Mo3Ru4Al (Cmmm)

Mo3Ru4Al was built from Ta3Ru4Al (Cmmm; itself made from TaRu by substitution) by replacing Ta by Mo.

How was it computed?
r2SCAN: meta-GGA DFT (our DFT code), gave the structure
PBEsol: plane-wave DFT (our DFT code), relaxed for itself

Computing times, on virtual CPUs of a shared AMD EPYC server
Method | k-points | One run
r2SCAN (our DFT code) | 6×6×11 | 46 s on 1 CPU
r2SCAN (GPAW) | 6×6×11 | not given
PBEsol (our DFT code) | 6×6×11 | 41 s on 1 CPU
LAK (VASP) | 6×6×11 | not given
HSE06 (our DFT code) | 5×5×9 | 60 s on 4 CPUs
HSE12 (our DFT code) | 5×5×9 | 64 s on 4 CPUs
One run is the wall time to compute the 8-atom cell from scratch, at fixed geometry with those k-points, plus any analysis of its bands, orbitals and charges, which differs between methods.

The resistivity is only the part that phonons cause in a perfect, ordered crystal, by the Boltzmann equation with harmonic phonons and no thermal expansion. In tests, half of 74 compounds measured 1.1 to 2 times r2SCAN's value, or 1.2 to 2.1 times PBEsol's, in part from their defects. A quarter measured more, carbides often several times as much, and a few about a third less than was computed. The mean over directions is the inverse of the mean conductivity, and is near a polycrystal's value.

Where are the atoms?
The crystal is orthorhombic (Cmmm). Its primitive cell in fractional coordinates:
a, b, c = 6.747, 6.747, 2.892 Å; α, β, γ = 90°, 90°, 120.06°
Al 0.5 0.5 0.5
Ru 0.8485 0.6005 0
Ru 0.3995 0.1515 0
Ru 0.1515 0.3995 0
Ru 0.6005 0.8485 0
Mo 0 0 0.5
Mo 0.227 0.773 0.5
Mo 0.773 0.227 0.5

What is known of its stability?
At 0 K, PBEsol finds no imaginary vibration in a supercell of 128 atoms, though the machine-learned potential SevenNet-0 finds it unstable, with imaginary vibration in a supercell of 16 atoms (down to 29i cm⁻¹).

What does the calculation predict?
Method | Formation energy (eV/atom) | Volume per atom (Å³) | Resistivity from phonons at 300 K (mean over directions), in μΩ cm | Bulk modulus (GPa)
r2SCAN | −0.190 | 14.24 | n/a | n/a
PBEsol | −0.166 | 14.05 | 22.0 | 281

It has no band gap in r2SCAN, and the states at the Fermi level are mainly Ru d and Mo d. It has none in HSE06 or HSE12 either.